Magnetic moments of Fe4Zr4Ge7 (Fmmm)

The starting structure is that of Co4Zr4Ge7 (I4/mmm), with Co replaced by Fe.

VASP relaxed the atoms and the lattice in PBE, with PBE PAW potentials (Fe_pv, Ge_d, Zr_sv), a 520 eV cutoff, Gaussian smearing of 0.1 eV and 5×5×5 k-points along the computed cell's own vectors. The spins are collinear and spin–orbit coupling is left out, so no moment has an orbital part. An atom's moment is the part within a sphere round it, so the atoms' moments needn't add up to the cell's. In a test, such moments on V to Ni lay typically 0.2 to 0.4 μB from measured ordered moments. In a test, a search of spin orders like the one below ended with antiparallel spins for three in four known antiferromagnets, and with parallel ones for seven in eight ferromagnets.

Computing times, on virtual CPUs of a shared Intel Xeon server
Method | k-points | Work | Runs | Total CPU time
PBE (VASP) | 5×5×5 | 1 cell of 30 atoms, relaxed | 7 | 22 h
A total includes any relaxation, mostly from another method's geometry, and further runs for band edges, spin states, other properties or references, whose cells and meshes can differ.

To within 0.02 Å, the relaxed crystal has the higher symmetry I4/mmm. In a test of crystals so near a higher symmetry, about one in twenty had stopped over 1 meV per atom short of its minimum. The PBE formation energy is against the pure elements, each relaxed by the same method, and has no fitted corrections. In a test on known compounds, such values lay typically 0.05 eV per atom from measured enthalpies, and over 0.18 in one case of ten. It doesn't show whether the crystal is stable against other compounds.

Property | Method and value
Net spin moment of the 30-atom cell | PBE gives 4.62 μB
Formation energy | PBE gives −0.559 eV/atom
Volume | PBE gives 15.60 Å³ per atom

In PBE the state given has antiparallel spins that don't cancel, and no gap or one of under 0.1 eV. Its spins started with sizes of 3 μB on Fe. The crystal was first relaxed from a start with parallel spins, and two other patterns of signs were then tried at that geometry. The lower lay 3 meV per atom of Fe below the first state, so it was relaxed in its turn and is the one given. The first had parallel spins, with a net moment of 9.41 μB for this cell. So small a difference leaves the true order open. The relaxation kept the symmetry of the atoms and their starting spins. Any distortions of under 0.02 Å were then averaged out. The crystal started in the space group I4/mmm and ended in Fmmm. That change may belong to this one state at 0 K, and need not be seen in a sample.

The crystal is orthorhombic (Fmmm). Its 30-atom cell in POSCAR format:
Fe4Zr4Ge7
1.0
0 0 -5.1726
6.7259 -6.7259 -2.5863
-6.7244 -6.7244 2.5863
Fe Ge Zr
8 14 8
Direct
0.3987 0.5 0.7974
0.8987 0.2027 0.5
0.6013 0.7973 0.5
0.1013 0.5 0.2026
0.6013 0.5 0.2026
0.1013 0.7973 0.5
0.3987 0.2027 0.5
0.8987 0.5 0.7974
0.2934 0 0.5869
0.2936 0.4129 0
0.7064 0.5871 0
0.7066 0 0.4131
0.0002 0.29 0.2903
0.2901 0.71 0.2903
0.7099 0.29 0.7097
0.9998 0.71 0.7097
0.5005 0.4058 0.4069
0.9064 0.5942 0.4069
0.0936 0.4058 0.5931
0.4995 0.5942 0.5931
0.751 0 0
0.249 0 0
0.1386 0 0.2772
0.1384 0.7232 0
0.8616 0.2768 0
0.8614 0 0.7228
0.5 0.1949 0.195
0.6949 0.8051 0.195
0.3051 0.1949 0.805
0.5 0.8051 0.805

Spin moments in μB, in the same order of atoms:
PBE: 1.44 1.33 1.33 −1.44 −1.44 1.33 1.33 1.44 −0.03 0.00 0.00 −0.04 0.00 0.00 −0.06 −0.06 −0.01 −0.01 −0.04 −0.04 0.00 0.00 −0.02 −0.02 −0.02 −0.08 −0.02 −0.02 −0.02 −0.02